Relaxed structures: Ba2NiWO6

Shear strain was applied to Ba2NiWO6 between [110] and [001]. The strain is the decrease of the right angle between them, in hundredths of a radian. Only the atoms relaxed in the strained cells.

Ba2NiWO6 (Fm-3m), spin-polarized, relaxed in MS2 (GPAW):
{"group": "Fm-3m", "cell": {"a": 8.069}, "sites": [["Ba", "8c", 0.25, 0.25, 0.25], ["Ni", "4b", 0, 0, 0.5], ["O", "24e", 0, 0, 0.2393], ["W", "4a", 0, 0, 0]]}

Ba2NiWO6 (Fm-3m), +2.25% shear strain between [110] and [001], spin-polarized, relaxed in PBEsol (Quantum ESPRESSO):
{"group": "C2/m", "cell": {"a": 9.723, "b": 5.674, "c": 5.674, "beta": 124.4}, "sites": [["Ba", "4i", 0.25, 0.5, 0.2522], ["Ni", "2d", 0, 0.5, 0.5], ["O", "4i", 0.2411, 0, 0.2389], ["O", "8j", 0.0011, 0.2411, 0.76], ["W", "2a", 0, 0, 0]]}

Ba2NiWO6 (Fm-3m), +4.5% shear strain between [110] and [001], spin-polarized, relaxed in PBEsol (Quantum ESPRESSO):
{"group": "C2/m", "cell": {"a": 9.619, "b": 5.674, "c": 5.675, "beta": 123.54}, "sites": [["Ba", "4i", 0.2499, 0.5, 0.2543], ["Ni", "2d", 0, 0.5, 0.5], ["O", "4i", 0.2411, 0, 0.2367], ["O", "8j", 0.0022, 0.2411, 0.761], ["W", "2a", 0, 0, 0]]}

Ba2NiWO6 (Fm-3m), +6.75% shear strain between [110] and [001], spin-polarized, relaxed in PBEsol (Quantum ESPRESSO):
{"group": "C2/m", "cell": {"a": 9.515, "b": 5.674, "c": 5.677, "beta": 122.67}, "sites": [["Ba", "4i", 0.2498, 0.5, 0.2564], ["Ni", "2d", 0, 0.5, 0.5], ["O", "4i", 0.2411, 0, 0.2345], ["O", "8j", 0.0033, 0.241, 0.762], ["W", "2a", 0, 0, 0]]}

Ba2NiWO6 (Fm-3m), +6.75% shear strain between [110] and [001], spin-polarized, relaxed in MS2 (GPAW):
{"group": "C2/m", "cell": {"a": 9.568, "b": 5.705, "c": 5.708, "beta": 122.67}, "sites": [["Ba", "4i", 0.2499, 0.5, 0.2559], ["Ni", "2d", 0, 0.5, 0.5], ["O", "4i", 0.2394, 0, 0.2302], ["O", "8j", 0.002, 0.2392, 0.7625], ["W", "2a", 0, 0, 0]]}
